Relaxed structures: CsTlCu2Br3Cl

In CsTlCu2Br3Cl, a fraction x of the Cu atoms was replaced by Ag. Every composition used one cell of 8 atoms with 2 of these sites, and the atoms and the lattice relaxed.

CsTlCu2Br3Cl (P1), relaxed in r2SCAN+SOC (our DFT code):
8
Lattice="1.8183 -6.8051 -0.0608 2.7196 2.9499 5.9526 -6.7387 0.0034 0.0265" pbc="T T T"
Cl -3.329 -0.929 0.007
Cu -1.827 -4.022 0.95
Br -3.295 -4.834 2.459
Tl -4.199 -1.67 2.878
Br -0.764 -1.535 3.502
Cu -0.506 0.118 5.018
Br 2.866 -0.602 5.921
Cs 2.702 2.944 5.945

CsTlCu2Br3Cl (P1), relaxed in HSE06 (our DFT code):
8
Lattice="1.9904 -6.877 0.1517 2.8711 2.7641 6.2479 -6.8881 0.1348 -0.1408" pbc="T T T"
Cl -3.432 -0.843 -0.005
Cu -1.483 -4.254 1.376
Br -3.133 -4.928 2.753
Tl -4.211 -1.674 2.955
Br -0.765 -1.505 3.526
Cu -0.629 0.227 4.962
Cs -2.01 -3.969 6.234
Br 3.099 -0.887 6.292

CsTlCu2Br3Cl (P1), relaxed in LDA (CP2K):
8
Lattice="1.8051 -6.568 -0.1022 2.5905 2.8568 5.6598 -6.5103 0.0513 0.0432" pbc="T T T"
Br 0.281 -3.375 -0.047
Cs -0.06 0.015 0.038
Cu -1.723 -3.845 0.869
Br -3.125 -4.729 2.398
Tl -4.082 -1.645 2.71
Br -0.756 -1.498 3.28
Cu -0.521 0.182 4.768
Cl -0.672 2.112 5.609

CsTlCuAgBr3Cl (P1), relaxed in PBEsol (our DFT code) (doubtful: two programs disagree under PBEsol):
8
Lattice="1.8348 -6.6574 0.1237 2.6533 2.6997 5.9006 -6.6895 0.035 0.0644" pbc="T T T"
Cl -3.231 -0.928 0.163
Ag -1.839 -3.791 1.082
Br -3.348 -4.833 2.767
Tl -4.247 -1.689 2.991
Br -0.807 -1.691 3.501
Cu -0.675 -0.016 4.97
Br 3.044 -0.756 5.92
Cs -2.148 -3.93 6.037

CsTlCuAgBr3Cl (P1), relaxed in r2SCAN+SOC (our DFT code):
8
Lattice="1.8867 -6.7136 0.0687 2.7094 2.7669 5.9448 -6.8757 0.037 0.0843" pbc="T T T"
Cl -3.331 -0.892 0.141
Ag -1.927 -3.861 1.01
Br -3.421 -4.879 2.781
Tl -4.384 -1.699 3.021
Br -0.808 -1.644 3.539
Cu -0.671 0.093 4.954
Br 3.08 -0.756 5.947
Cs -4.121 2.776 6.019

CsTlCuAgBr3Cl (P1), relaxed in HSE06 (our DFT code):
8
Lattice="1.9026 -6.8274 0.24 2.7596 2.6726 6.2338 -6.9291 0.0363 0.0546" pbc="T T T"
Cl -3.371 -0.951 0.236
Ag -1.76 -4.111 1.359
Br -3.483 -4.951 2.959
Tl -4.41 -1.717 3.168
Br -0.781 -1.746 3.805
Cu -0.66 -0.017 5.247
Br 3.029 -0.909 6.242
Cs -2.23 -4.114 6.39

CsTlAg2Br3Cl (P1), relaxed in PBEsol (our DFT code):
8
Lattice="1.8648 -6.6988 -0.0035 2.6888 2.8301 6.0429 -6.6365 0.0747 -0.02" pbc="T T T"
Cl -3.248 -0.68 0.144
Ag -1.681 -3.94 1.169
Br -3.356 -4.862 2.728
Tl -4.148 -1.663 2.881
Br -0.772 -1.687 3.328
Ag -0.446 0.143 4.96
Br 3.009 -0.603 5.872
Cs -2.051 -3.744 5.996

CsTlAg2Br3Cl (P1), relaxed in r2SCAN+SOC (our DFT code):
8
Lattice="1.8975 -6.7949 -0.0471 2.7119 2.9033 6.1034 -6.7632 0.0727 0.0127" pbc="T T T"
Cl -3.326 -0.664 0.153
Ag -1.7 -4.042 1.152
Br -3.422 -4.916 2.741
Tl -4.245 -1.682 2.922
Br -0.794 -1.681 3.372
Ag -0.494 0.203 5.003
Br 3.044 -0.587 5.918
Cs -2.137 -3.779 6.056

CsTlAg2Br3Cl (P1), relaxed in HSE06 (our DFT code):
8
Lattice="1.9492 -6.9055 0.087 2.8294 2.8404 6.3917 -6.8677 0.0966 -0.0828" pbc="T T T"
Cl -3.394 -0.736 0.165
Ag -1.579 -4.206 1.376
Br -3.392 -4.979 2.902
Tl -4.236 -1.689 3.043
Br -0.74 -1.721 3.538
Ag -0.535 0.206 5.115
Br 3.109 -0.754 6.234
Cs -2.069 -3.932 6.367

CsTlAg2Br3Cl (P1), relaxed in LDA (CP2K):
8
Lattice="1.9163 -6.5445 -0.0689 2.6177 2.7845 5.7607 -6.6023 0.1338 0.0143" pbc="T T T"
Cs 1.907 -6.53 -0.068
Cl -3.276 -0.438 0.102
Ag -1.605 -3.902 1.011
Br -3.296 -4.758 2.607
Tl -4.175 -1.627 2.742
Br -0.785 -1.621 3.153
Ag -0.516 0.267 4.752
Br 3.123 -0.559 5.612
